Monoclinic TlBiSSe from first principles

The starting structure is that of TlBiSe2 (R-3m), with 1/2 of the Se replaced by S in one ordered arrangement.

Structure relaxed by PBE in the program GPAW. Relaxed separately: the machine-learned potential SevenNet-l3i5.

Computing times, on virtual CPUs of a shared server
Method | k-points | One run
PBE (GPAW) | 6×6×4 | 5.2 min on 2 CPUs
SevenNet-l3i5 | n/a | under 1 s on 1 CPU
One run is the wall time to compute the 8-atom cell from scratch, at fixed geometry with those k-points, plus any analysis of its bands, orbitals and charges, which differs between methods.

Spin-orbit coupling is left out of the properties listed below, though the crystal holds Bi and Tl. The formation energy's elemental references include the S8 molecule.

Property | PBE | SevenNet-l3i5
Band gap (eV) | 0.37 | n/a
Formation energy (eV/atom) | −0.428 | −0.436
Volume per atom (Å³) | 29.12 | 29.16
Bulk modulus (GPa) | 38 | 36
Harmonic-mean electron mass (m_e) | 0.139 | n/a
Harmonic-mean hole mass (m_e) | 0.20 | n/a
Shear modulus (GPa) | 20 | 16
Highest TO phonon at Γ (cm⁻¹) | 217 | 203

In PBE the gap is direct; the valence edge is mainly S p and Se p; the conduction edge is mainly Bi p.

A sample of this composition has been made, with a cell that fits R-3m (Le Mardelé et al., 2023).

At 0 K, PBE finds no imaginary vibration at the zone centre.

The crystal is monoclinic (C2/m). Its primitive cell in POSCAR format:
TlBiSSe
1.0
7.6308 -2.1145 0.0247
7.6308 2.1145 0.0247
-1.1613 0 7.2154
S Se Tl Bi
2 2 2 2
Direct
0.1002 0.1002 0.3649
0.8998 0.8998 0.6351
0.3861 0.3861 0.1282
0.6139 0.6139 0.8718
0.745 0.745 0.2655
0.255 0.255 0.7345
0 0 0
0.5 0.5 0.5

Tl has 3 S at 3.22 to 3.30 and 3 Se at 3.24 to 3.28 Å.